Computed properties of Mo2Ru3Co (Cm)

The starting structure is that of Ru (P6_3/mmc), with 1/6 of the Ru replaced by Co and 1/3 of the Ru replaced by Mo in one ordered arrangement.

How was it computed?
PBE: plane-wave DFT (VASP), gave the structure
SevenNet-l3i5: machine-learned potential, relaxed for itself

Computing times, on virtual CPUs of a shared server
Method | k-points | One run
PBE (VASP) | 15×15×7 | 4.5 min on 8 CPUs
SevenNet-l3i5 | n/a | under 1 s on 1 CPU
One run is the wall time to compute the 6-atom cell from scratch, at fixed geometry with those k-points, plus any analysis of its bands, orbitals and charges, which differs between methods.

The density of states is a broadened average over interpolated bands, and can be 20% or more from the value at the Fermi level itself. The properties listed below are for a state with no moment on Co. The k-mesh alone can make changes of about 3% in the density of states, so its trend here is hardly resolved.

What does the calculation predict?
Property | PBE | SevenNet-l3i5
Formation energy (eV/atom) | 0.056 | 0.023
Volume per atom (Å³) | 13.92 | 14.14
Bulk modulus (GPa) | n/a | 276
Density of states at E_F (states/eV per atom) | 1.05 | n/a

It has no band gap in PBE, and the states at the Fermi level are mainly Ru d, Co d and Mo d.

What is known of its stability?
At 0 K, SevenNet-l3i5 finds no imaginary vibration in a supercell of 48 atoms. In PBE it is unstable against its elements.

Where are the atoms?
The crystal is monoclinic (Cm). Its primitive cell in extended XYZ format, in Å:
6
Lattice="-1.3722 1.2027 -4.7538 1.3722 1.2027 -4.7538 0 -6.4012 -0.0001" pbc="T T T"
Co 0 -3.884 -5
Mo 0 -0.051 -4.491
Mo 0 -3.13 -1.308
Ru 0 -0.953 -8.201
Ru 0 -3.574 -7.675
Ru 0 -0.396 -1.848